Relaxed structures: BaAl2Si2

Films of BaAl2Si2 with (010) faces were cut to different thicknesses. Each has the bulk's composition, and bare surfaces. The in-plane lattice was held at the bulk's, and all atoms relaxed.

BaAl2Si2 (Pnma), relaxed in PBE (GPAW):
{"group": "Pnma", "cell": {"a": 10.132, "b": 4.264, "c": 10.938}, "sites": [["Al", "4c", 0.0419, 0.25, 0.8814], ["Al", "4c", 0.1002, 0.25, 0.4531], ["Ba", "4c", 0.2474, 0.25, 0.175], ["Si", "4c", 0.0247, 0.75, 0.3438], ["Si", "4c", 0.1456, 0.75, 0.959]]}

The (010) surface of BaAl2Si2 (Pnma), 4.3 Å film, relaxed in PBE (GPAW):
20
Lattice="10.938 0 0 0 10.1336 0 0 0 15.1294" pbc="T T F"
Ba 2.09 2.617 6.297
Si 5.131 3.67 6.276
Ba 3.379 7.684 6.297
Si 0.338 8.737 6.276
Si 9.228 4.773 6.656
Si 7.179 9.84 6.656
Al 5.267 1.221 6.771
Al 0.202 6.287 6.771
Al 9.555 0.204 6.95
Al 6.852 5.271 6.95
Al 4.086 4.863 8.179
Al 1.383 9.929 8.179
Al 10.736 3.846 8.359
Al 5.671 8.913 8.359
Si 3.759 0.294 8.474
Si 1.71 5.36 8.474
Ba 7.559 2.45 8.832
Ba 8.848 7.517 8.832
Si 10.6 1.396 8.853
Si 5.807 6.463 8.853

The (010) surface of BaAl2Si2 (Pnma), 6.4 Å film, relaxed in PBE (GPAW):
30
Lattice="10.938 0 0 0 10.1336 0 0 0 17.2588" pbc="T T F"
Si 4.914 3.741 6.333
Si 0.556 8.807 6.333
Si 9.415 4.741 6.373
Si 6.992 9.808 6.373
Ba 1.716 2.589 6.452
Ba 3.753 7.655 6.452
Al 9.486 0.064 6.662
Al 5.168 1.276 6.669
Al 6.921 5.131 6.662
Al 0.301 6.343 6.669
Si 3.738 0.336 8.629
Si 10.531 1.318 8.629
Ba 7.615 2.446 8.629
Al 10.377 4.272 8.629
Al 4.166 4.49 8.629
Si 1.731 5.403 8.629
Si 5.876 6.385 8.629
Ba 8.792 7.513 8.629
Al 6.03 9.339 8.629
Al 1.303 9.557 8.629
Al 9.486 0.064 10.597
Al 5.168 1.276 10.589
Al 6.921 5.131 10.597
Al 0.301 6.343 10.589
Ba 1.716 2.589 10.807
Ba 3.753 7.655 10.807
Si 4.914 3.741 10.926
Si 9.415 4.741 10.886
Si 0.556 8.807 10.926
Si 6.992 9.808 10.886

The (010) surface of BaAl2Si2 (Pnma), 8.5 Å film, relaxed in PBE (GPAW):
40
Lattice="10.938 0 0 0 10.1336 0 0 0 19.3882" pbc="T T F"
Ba 1.756 2.586 6.402
Si 4.966 3.759 6.35
Ba 3.713 7.652 6.402
Si 0.503 8.826 6.35
Si 9.367 4.777 6.492
Si 7.04 9.844 6.492
Al 9.496 0.158 6.711
Al 5.199 1.286 6.667
Al 6.911 5.225 6.711
Al 0.27 6.353 6.667
Si 3.755 0.284 8.513
Si 1.714 5.351 8.513
Si 10.513 1.471 8.618
Al 4.196 4.639 8.582
Si 5.894 6.537 8.618
Al 1.273 9.705 8.582
Ba 7.507 2.516 8.727
Al 10.434 4.121 8.665
Ba 8.9 7.583 8.727
Al 5.973 9.188 8.665
Al 4.965 0.946 10.724
Ba 2.038 2.55 10.661
Al 0.504 6.013 10.724
Ba 3.431 7.617 10.661
Al 9.665 0.428 10.806
Si 5.044 3.596 10.771
Al 6.742 5.495 10.806
Si 0.425 8.663 10.771
Si 9.224 4.783 10.876
Si 7.183 9.849 10.876
Al 10.668 3.781 12.721
Al 4.027 4.909 12.677
Al 5.739 8.848 12.721
Al 1.442 9.976 12.677
Si 3.898 0.289 12.896
Si 1.571 5.356 12.896
Si 10.435 1.308 13.038
Ba 7.225 2.481 12.987
Si 5.972 6.375 13.038
Ba 9.182 7.548 12.987
